Relaxed structures: Ga3P2Sb

In Ga3P2Sb, a fraction x of the P atoms was replaced by N. Every composition used one cell of 12 atoms with 4 of these sites, and the atoms and the lattice relaxed.

Ga6P3NSb2 (Cm), relaxed in PBEsol:
{"group": "Cm", "cell": {"a": 16.869, "b": 3.869, "c": 7.858, "beta": 103.53}, "sites": [["Ga", "2a", 0.1518, 0.5, 0.348], ["Ga", "2a", 0.185, 0.5, 0.8093], ["Ga", "2a", 0.3462, 0, 0.6349], ["Ga", "2a", 0.3538, 0, 0.2133], ["Ga", "2a", 0.4733, 0.5, 0.4855], ["Ga", "2a", 0.4967, 0.5, 0.0139], ["N", "2a", 0.4164, 0, 0.4609], ["P", "2a", 0.0688, 0, 0.3062], ["P", "2a", 0.2614, 0.5, 0.6015], ["P", "2a", 0.4144, 0, 0.9579], ["Sb", "2a", 0.0821, 0, 0.7811], ["Sb", "2a", 0.2501, 0.5, 0.1376]]}

Ga6P3NSb2 (Cm), relaxed in HSE06:
{"group": "Cm", "cell": {"a": 16.832, "b": 3.919, "c": 7.879, "beta": 103.49}, "sites": [["Ga", "2a", 0.1526, 0.5, 0.3474], ["Ga", "2a", 0.1832, 0.5, 0.8107], ["Ga", "2a", 0.3456, 0, 0.6346], ["Ga", "2a", 0.352, 0, 0.2135], ["Ga", "2a", 0.4753, 0.5, 0.4857], ["Ga", "2a", 0.4958, 0.5, 0.0117], ["N", "2a", 0.4159, 0, 0.4604], ["P", "2a", 0.0695, 0, 0.3034], ["P", "2a", 0.2612, 0.5, 0.6039], ["P", "2a", 0.4147, 0, 0.9582], ["Sb", "2a", 0.0827, 0, 0.7817], ["Sb", "2a", 0.2516, 0.5, 0.1389]]}

Ga3PNSb (Cm), relaxed in r2SCAN:
{"group": "Cm", "cell": {"a": 16.637, "b": 3.748, "c": 7.725, "beta": 103.29}, "sites": [["Ga", "2a", 0.1556, 0.5, 0.8254], ["Ga", "2a", 0.1843, 0.5, 0.3628], ["Ga", "2a", 0.3108, 0, 0.2137], ["Ga", "2a", 0.3505, 0, 0.6355], ["Ga", "2a", 0.4903, 0.5, 0.9391], ["Ga", "2a", 0.4992, 0.5, 0.5251], ["N", "2a", 0.2522, 0, 0.4046], ["N", "2a", 0.4207, 0.5, 0.6841], ["P", "2a", 0.0794, 0.5, 0.0384], ["P", "2a", 0.0834, 0.5, 0.5399], ["Sb", "2a", 0.2598, 0, 0.8744], ["Sb", "2a", 0.4137, 0.5, 0.207]]}

Ga3PNSb (Cm), relaxed in PBEsol:
{"group": "Cm", "cell": {"a": 16.551, "b": 3.73, "c": 7.729, "beta": 103.82}, "sites": [["Ga", "2a", 0.1551, 0.5, 0.8278], ["Ga", "2a", 0.1852, 0.5, 0.3639], ["Ga", "2a", 0.3098, 0, 0.2163], ["Ga", "2a", 0.3514, 0, 0.634], ["Ga", "2a", 0.4904, 0.5, 0.9361], ["Ga", "2a", 0.4988, 0.5, 0.5245], ["N", "2a", 0.2517, 0, 0.4069], ["N", "2a", 0.4201, 0.5, 0.6819], ["P", "2a", 0.0793, 0.5, 0.0414], ["P", "2a", "1/12", 0.5, 0.5391], ["Sb", "2a", 0.2615, 0, 0.8751], ["Sb", "2a", 0.4134, 0.5, 0.2029]]}

Ga3PNSb (Cm), relaxed in HSE06:
{"group": "Cm", "cell": {"a": 16.66, "b": 3.737, "c": 7.734, "beta": 103.29}, "sites": [["Ga", "2a", 0.1556, 0.5, 0.8258], ["Ga", "2a", 0.1846, 0.5, 0.364], ["Ga", "2a", 0.3105, 0, 0.2136], ["Ga", "2a", 0.3506, 0, 0.6353], ["Ga", "2a", 0.4901, 0.5, 0.9381], ["Ga", "2a", 0.4988, 0.5, 0.5245], ["N", "2a", 0.2523, 0, 0.4047], ["N", "2a", 0.4203, 0.5, 0.6835], ["P", "2a", 0.0794, 0.5, 0.0392], ["P", "2a", 0.0836, 0.5, 0.5401], ["Sb", "2a", 0.2604, 0, 0.8748], ["Sb", "2a", 0.4138, 0.5, 0.2066]]}

Ga6PN3Sb2 (Cm), unstable to distortion according to a learned potential, relaxed in PBEsol:
{"group": "Cm", "cell": {"a": 16.725, "b": 3.386, "c": 8.017, "beta": 96.38}, "sites": [["Ga", "2a", 0.1344, 0.5, 0.8207], ["Ga", "2a", 0.2128, 0.5, 0.4164], ["Ga", "2a", 0.2974, 0, 0.2309], ["Ga", "2a", 0.3585, 0, 0.6574], ["Ga", "2a", 0.4909, 0.5, 0.9024], ["Ga", "2a", 0.4985, 0.5, 0.5042], ["N", "2a", 0.0429, 0.5, 0.9328], ["N", "2a", 0.2732, 0, 0.4719], ["N", "2a", 0.422, 0.5, 0.6775], ["P", "2a", 0.0917, 0.5, 0.5344], ["Sb", "2a", 0.2567, 0, 0.9037], ["Sb", "2a", 0.421, 0.5, 0.1979]]}

Ga6PN3Sb2 (Cm), unstable to distortion according to a learned potential, relaxed in HSE06:
{"group": "Cm", "cell": {"a": 16.731, "b": 3.395, "c": 8.087, "beta": 96.39}, "sites": [["Ga", "2a", 0.0016, 0, 0.4943], ["Ga", "2a", 0.0094, 0, 0.0993], ["Ga", "2a", 0.1419, 0.5, 0.3431], ["Ga", "2a", 0.2022, 0.5, 0.7694], ["Ga", "2a", 0.2863, 0, 0.5796], ["Ga", "2a", 0.3658, 0, 0.179], ["N", "2a", 0.0785, 0, 0.3228], ["N", "2a", 0.2259, 0.5, 0.5302], ["N", "2a", 0.4582, 0, 0.072], ["P", "2a", 0.4082, 0, 0.4642], ["Sb", "2a", 0.0785, 0, 0.8002], ["Sb", "2a", 0.2435, 0.5, 0.0958]]}

Ga3N2Sb (Cm), unstable to distortion according to a learned potential, relaxed in r2SCAN:
{"group": "Cm", "cell": {"a": 17.382, "b": 3.188, "c": 7.092, "beta": 96.56}, "sites": [["Ga", "2a", 0.1142, 0.5, 0.3088], ["Ga", "2a", 0.2002, 0.5, 0.6044], ["Ga", "2a", 0.3572, 0, 0.2301], ["Ga", "2a", 0.358, 0, 0.7265], ["Ga", "2a", 0.4826, 0.5, 0.4909], ["Ga", "2a", 0.4832, 0.5, 0.0371], ["N", "2a", 0.048, 0, 0.2806], ["N", "2a", 0.3015, 0.5, 0.7038], ["N", "2a", 0.4176, 0, 0.481], ["N", "2a", 0.4183, 0, 0.0035], ["Sb", "2a", 0.0851, 0, 0.7884], ["Sb", "2a", 0.234, 0.5, 0.0949]]}

Ga3N2Sb (Cm), unstable to distortion according to a learned potential, relaxed in PBEsol:
{"group": "Cm", "cell": {"a": 17.41, "b": 3.17, "c": 7.008, "beta": 96.11}, "sites": [["Ga", "2a", 0.017, 0, 0.5047], ["Ga", "2a", 0.0171, 0, 0.9639], ["Ga", "2a", 0.1418, 0.5, 0.2695], ["Ga", "2a", 0.1435, 0.5, 0.7668], ["Ga", "2a", 0.2988, 0, 0.4048], ["Ga", "2a", 0.3862, 0, 0.7003], ["N", "2a", 0.0819, 0.5, 0.9966], ["N", "2a", 0.0827, 0.5, 0.5128], ["N", "2a", 0.2001, 0, 0.2839], ["N", "2a", 0.4526, 0.5, 0.7189], ["Sb", "2a", 0.2662, 0, 0.9181], ["Sb", "2a", 0.412, 0.5, 0.2095]]}

Ga3N2Sb (Cm), unstable to distortion according to a learned potential, relaxed in HSE06:
{"group": "Cm", "cell": {"a": 17.413, "b": 3.185, "c": 7.082, "beta": 96.63}, "sites": [["Ga", "2a", 0.1136, 0.5, 0.3087], ["Ga", "2a", 0.201, 0.5, 0.6048], ["Ga", "2a", 0.3572, 0, 0.2294], ["Ga", "2a", 0.3582, 0, 0.7266], ["Ga", "2a", 0.4824, 0.5, 0.4907], ["Ga", "2a", 0.4831, 0.5, 0.0375], ["N", "2a", 0.0479, 0, 0.281], ["N", "2a", 0.302, 0.5, 0.7043], ["N", "2a", 0.4176, 0, 0.4803], ["N", "2a", 0.4184, 0, 0.0038], ["Sb", "2a", 0.0853, 0, 0.789], ["Sb", "2a", 0.2334, 0.5, 0.0937]]}
